Orthorhombic PtNiSi3 from first principles

The starting structure is that of Pt2Ge3 (Pnma), with the Pt on one of its sites replaced by Ni, and Ge replaced by Si.

Method
VASP relaxed the atoms and the lattice in PBE, with PBE PAW potentials (Si, Ni_pv, Pt), a 520 eV cutoff, Gaussian smearing of 0.1 eV and 2×8×5 k-points along the computed cell's own vectors. The spins are collinear and spin–orbit coupling is left out, so no moment has an orbital part. An atom's moment is the part within a sphere round it, so the atoms' moments needn't add up to the cell's.

Computing times, on virtual CPUs of a shared Intel Xeon server
Method | k-points | Work | Runs | Total CPU time
PBE (VASP) | 2×8×5 | 1 cell of 20 atoms, relaxed | 6 | 3.1 h
A total includes any relaxation, mostly from another method's geometry, and further runs for band edges, spin states, other properties or references, whose cells and meshes can differ.

The PBE formation energy is against the pure elements, each relaxed by the same method, and has no fitted corrections. In a test on known compounds, such values lay typically 0.05 eV per atom from measured enthalpies, and over 0.18 in one case of ten. It doesn't show whether the crystal is stable against other compounds.

Results
Property | Method and value
Net spin moment of the 20-atom cell | PBE gives 0.00 μB
Formation energy | PBE gives −0.381 eV/atom
Volume | PBE gives 14.61 Å³ per atom

In PBE the state given has no atom with a moment of 0.1 μB or more, and no gap or one of under 0.1 eV. Its spins started with sizes of 1.5 μB on Ni. The crystal was first relaxed from a start with parallel spins, and two other patterns of signs were then tried at that geometry. Both ended with much the same moments as the first. An order that wasn't tried may lie lower. The relaxation kept the symmetry of the atoms and their starting spins. Any distortions of under 0.02 Å were then averaged out.

Structure
The crystal is orthorhombic, Pnma (No. 62), with a = 15.100 Å, b = 3.191 Å, c = 6.063 Å. These and the sites are of the conventional cell, and the computed one has 20 atoms.

Element | Site | Position | Spin moment in PBE (μB)
Si | 4c | 0.0774, 3/4, 0.4427 | 0.00
Si | 4c | 0.2346, 1/4, 0.6335 | 0.00
Si | 4c | 0.1245, 1/4, 0.9192 | 0.00
Ni | 4c | 0.1703, 1/4, 0.2852 | 0.00
Pt | 4c | 0.4918, 1/4, 0.3000 | 0.00